Computed properties of Ti4Fe (I4/m)

The starting structure is a calculated one from the Alexandria database (agm003297806).

The geometry is from r2SCAN (VASP, 450 eV cutoff) under symmetry constraints. Values from PBEsol (VASP) and the machine-learned potential SevenNet-0 follow a separate relaxation.

Computing times, on virtual CPUs of a shared Intel Xeon server
Method | k-points | One run
r2SCAN (VASP) | 13×13×13 | not given
r2SCAN (GPAW) | 13×13×13 | 15 min on 8 CPUs
PBEsol (VASP) | 13×13×13 | not given
r2SCAN-L (VASP) | 13×13×13 | not given
LAK (VASP) | 13×13×13 | not given
SevenNet-0 | n/a | under 1 s on 1 CPU
One run is the wall time to compute the 5-atom cell from scratch, at fixed geometry with those k-points, plus any analysis of its bands, orbitals and charges, which differs between methods.

The properties listed below are for a state with no moment on Fe. The density of states is a broadened average over interpolated bands, and can be 20% or more from the value at the Fermi level itself. The k-mesh alone can make changes of about 3% in the density of states, so its trend here is hardly resolved.

The crystal is tetragonal (I4/m). Its primitive cell in fractional coordinates:
a, b, c = 5.274, 5.274, 5.274 Å; α, β, γ = 94.64°, 94.64°, 146.94°
Ti 0.2246 0.4137 0.6383
Ti 0.7754 0.5863 0.3617
Ti 0.5863 0.2246 0.8109
Ti 0.4137 0.7754 0.1891
Fe 0 0 0

Property | Method and value
Formation energy (eV/atom) | r2SCAN gives −0.061, PBEsol gives −0.172, SevenNet-0 gives −0.147
Volume per atom (Å³) | r2SCAN gives 15.34, PBEsol gives 14.76, SevenNet-0 gives 15.44
Density of states at E_F (states/eV per atom) | r2SCAN gives 1.21, PBEsol gives 1.30

It has no band gap in r2SCAN, and the states at the Fermi level are mainly Ti d.

A sample of this composition has been made, with a cell that fits Im-3m (Jones et al., 2021).

At 0 K, SevenNet-0 finds almost no stiffness against one strain.